Relaxed structures: Ta2W2Ru

One point defect at a time was put into Ta2W2Ru: Ru vacancy; Ru-on-Ta antisite; W vacancy. The perfect cell has 25 atoms. Its lattice was held, and the atoms relaxed.

A neutral Ru vacancy in Ta2W2Ru (I4/mmm), 25-atom cell, relaxed in r2SCAN:
{"group": "I4/m", "cell": {"a": 7.119, "c": 15.995}, "sites": [["Ru", "8h", 0.098, 0.2992, 0.5], ["Ta", "4e", 0, 0, 0.401], ["Ta", "16i", 0.0983, 0.2928, 0.097], ["W", "4e", 0, 0, 0.2038], ["W", "16i", 0.0995, 0.3013, 0.2986]]}

A neutral Ru vacancy in Ta2W2Ru (I4/mmm), 25-atom cell, relaxed in PBEsol:
{"group": "I4/m", "cell": {"a": 7.087, "c": 15.891}, "sites": [["Ru", "8h", 0.0975, 0.2991, 0.5], ["Ta", "4e", 0, 0, 0.4012], ["Ta", "16i", 0.0983, 0.2927, 0.0968], ["W", "4e", 0, 0, 0.2038], ["W", "16i", 0.0994, 0.3014, 0.2988]]}

A neutral Ru-on-Ta antisite in Ta2W2Ru (I4/mmm), 25-atom cell, relaxed in r2SCAN:
{"group": "I4", "cell": {"a": 7.119, "c": 15.995}, "sites": [["Ru", "2a", 0, 0, 0.0098], ["Ru", "2a", 0, 0, 0.4003], ["Ru", "8c", 0.103, 0.3093, 0.8977], ["Ta", "2a", 0, 0, 0.8095], ["Ta", "8c", 0.1022, 0.2999, 0.3], ["Ta", "8c", 0.1068, 0.3018, 0.4983], ["W", "2a", 0, 0, 0.1978], ["W", "2a", 0, 0, 0.6025], ["W", "8c", 0.1001, 0.3014, 0.1016], ["W", "8c", 0.1016, 0.2991, 0.6974]]}

A neutral Ru-on-Ta antisite in Ta2W2Ru (I4/mmm), 25-atom cell, relaxed in PBEsol:
{"group": "I4", "cell": {"a": 7.087, "c": 15.891}, "sites": [["Ru", "2a", 0, 0, 0.0047], ["Ru", "2a", 0, 0, 0.4003], ["Ru", "8c", 0.1039, 0.3122, 0.8981], ["Ta", "2a", 0, 0, 0.8113], ["Ta", "8c", 0.1035, 0.2997, 0.3001], ["Ta", "8c", 0.1089, 0.3021, 0.4983], ["W", "2a", 0, 0, 0.1971], ["W", "2a", 0, 0, 0.6025], ["W", "8c", 0.1001, 0.3015, 0.1018], ["W", "8c", 0.1016, 0.299, 0.6977]]}

A neutral W vacancy in Ta2W2Ru (I4/mmm), 25-atom cell, relaxed in r2SCAN:
{"group": "I4", "cell": {"a": 7.119, "c": 15.995}, "sites": [["Ru", "2a", 0, 0, 0.401], ["Ru", "8c", 0.098, 0.3001, 0.8994], ["Ta", "2a", 0, 0, 0.8016], ["Ta", "2a", 0, 0, 0.9992], ["Ta", "8c", 0.0981, 0.3021, 0.4997], ["Ta", "8c", 0.0981, 0.2931, 0.2989], ["W", "2a", 0, 0, 0.6028], ["W", "8c", 0.1005, 0.3007, 0.6978], ["W", "8c", 0.1012, 0.2977, 0.1037]]}

A neutral W vacancy in Ta2W2Ru (I4/mmm), 25-atom cell, relaxed in PBEsol:
{"group": "I4", "cell": {"a": 7.087, "c": 15.891}, "sites": [["Ru", "2a", 0, 0, 0.4013], ["Ru", "8c", 0.0978, 0.3001, 0.8992], ["Ta", "2a", 0, 0, 0.8015], ["Ta", "2a", 0, 0, 0.9991], ["Ta", "8c", 0.098, 0.3021, 0.4995], ["Ta", "8c", 0.0984, 0.2932, 0.2992], ["W", "2a", 0, 0, 0.6027], ["W", "8c", 0.1001, 0.3008, 0.6979], ["W", "8c", 0.1013, 0.2975, 0.1036]]}
